Relaxed structures: Cu4In3GaO8

Biaxial strain was applied to Cu4In3GaO8 in the (0001) plane. Positive strain is tensile. The atoms and the rest of the lattice relaxed, so that the only stress is the imposed one.

Cu4In3GaO8 (P-3m1), -0.75% biaxial strain in the (0001) plane, relaxed in PBEsol (VASP):
{"group": "P-3m1", "cell": {"a": 3.201, "c": 23.203}, "sites": [["Cu", "2d", "1/3", "2/3", 0.381], ["Cu", "2d", "1/3", "2/3", 0.873], ["Ga", "1b", 0, 0, 0.5], ["In", "1a", 0, 0, 0], ["In", "2c", 0, 0, 0.254], ["O", "2d", "1/3", "2/3", 0.3021], ["O", "2d", "1/3", "2/3", 0.4599], ["O", "2d", "1/3", "2/3", 0.7942], ["O", "2d", "1/3", "2/3", 0.9519]]}

Cu4In3GaO8 (P-3m1), +0.75% biaxial strain in the (0001) plane, relaxed in PBEsol (VASP):
{"group": "P-3m1", "cell": {"a": 3.249, "c": 22.996}, "sites": [["Cu", "2d", "1/3", "2/3", 0.3808], ["Cu", "2d", "1/3", "2/3", 0.8731], ["Ga", "1b", 0, 0, 0.5], ["In", "1a", 0, 0, 0], ["In", "2c", 0, 0, 0.2538], ["O", "2d", "1/3", "2/3", 0.3013], ["O", "2d", "1/3", "2/3", 0.4603], ["O", "2d", "1/3", "2/3", 0.7936], ["O", "2d", "1/3", "2/3", 0.9525]]}

Cu4In3GaO8 (P-3m1), +1.5% biaxial strain in the (0001) plane, relaxed in PBEsol (VASP):
{"group": "P-3m1", "cell": {"a": 3.273, "c": 22.893}, "sites": [["Cu", "2d", "1/3", "2/3", 0.3808], ["Cu", "2d", "1/3", "2/3", 0.8731], ["Ga", "1b", 0, 0, 0.5], ["In", "1a", 0, 0, 0], ["In", "2c", 0, 0, 0.2538], ["O", "2d", "1/3", "2/3", 0.301], ["O", "2d", "1/3", "2/3", 0.4605], ["O", "2d", "1/3", "2/3", 0.7933], ["O", "2d", "1/3", "2/3", 0.9529]]}

Cu4In3GaO8 (P-3m1), +1.5% biaxial strain in the (0001) plane, other dimensions held, relaxed in PBEsol (VASP):
{"group": "P-3m1", "cell": {"a": 3.273, "c": 23.1}, "sites": [["Cu", "2d", "1/3", "2/3", 0.3807], ["Cu", "2d", "1/3", "2/3", 0.8731], ["Ga", "1b", 0, 0, 0.5], ["In", "1a", 0, 0, 0], ["In", "2c", 0, 0, 0.2538], ["O", "2d", "1/3", "2/3", 0.3011], ["O", "2d", "1/3", "2/3", 0.4602], ["O", "2d", "1/3", "2/3", 0.7936], ["O", "2d", "1/3", "2/3", 0.9527]]}
